Tetragonal Ba4Zr2HfTiO12 from first principles

This crystal was modelled from Ba2ZrTiO6 (P4mm; itself made from BaTiO3 by substitution) by replacing 50% of the Ti by Hf in an ordered pattern.

r2SCAN: meta-GGA DFT (VASP), gave the structure
HSE06: hybrid DFT (Quantum ESPRESSO), at the r2SCAN geometry
PBEsol: plane-wave DFT (VASP), relaxed for itself

Computing times, on virtual CPUs of a shared Intel Xeon server
Method | k-points | One run
r2SCAN (VASP) | 4×4×4 | not given
r2SCAN (GPAW) | 4×4×4 | 24 min on 8 CPUs
PBEsol (VASP) | 4×4×4 | not given
rSCAN (GPAW) | 4×4×4 | 25 min on 8 CPUs
HSE06 (Quantum ESPRESSO) | 2×2×2 | not given
One run is the wall time to compute the 20-atom cell from scratch, at fixed geometry with those k-points, plus any analysis of its bands, orbitals and charges, which differs between methods.

The relaxed crystal lies within 0.1 Å of the higher symmetry I4/mmm. In a test of crystals so near a higher symmetry, about one in twenty had stopped over 1 meV per atom short of its minimum.

data_Ba4Zr2HfTiO12
_symmetry_space_group_name_H-M 'I4mm'
_symmetry_Int_Tables_number 107
_cell_length_a 8.284
_cell_length_b 8.284
_cell_length_c 8.298
_cell_angle_alpha 90
_cell_angle_beta 90
_cell_angle_gamma 90
loop_
_atom_site_label
_atom_site_fract_x
_atom_site_fract_y
_atom_site_fract_z
O1 0 0.2485 0.5346
O2 0 0.2421 0.0357
O3 0 0 0.7897
O4 0 0 0.2786
O5 0 0.5 0.2857
Hf1 0 0 0.5385
Ti1 0 0 0.0399
Zr1 0 0.5 0.0362
Ba1 0.2504 0.2504 0.2871

Hf has 6 O at 2.06 to 2.16 Å; Zr has 6 O at 2.07 to 2.14 Å; Ti has 6 O at 1.98 to 2.08 Å.

Property | r2SCAN | HSE06 | PBEsol
Band gap (eV) | 3.13 | 4.14 | 2.67
Formation energy (eV/atom) | −3.620 | n/a | −3.399
Volume per atom (Å³) | 14.24 | n/a | 14.00
Harmonic-mean electron mass (m_e) | 0.720 | n/a | 0.621

In r2SCAN the gap is indirect; the valence edge is mainly O p; the conduction edge is mainly Ti d and Zr d.

At 0 K, the machine-learned potential MACE-MPA-0 finds it unstable, with imaginary vibration at the zone centre (down to 74i cm⁻¹). Its r2SCAN energy of mixing from Ba2ZrTiO6 and Ba2ZrHfO6 in the P4mm structure is +8 meV/atom.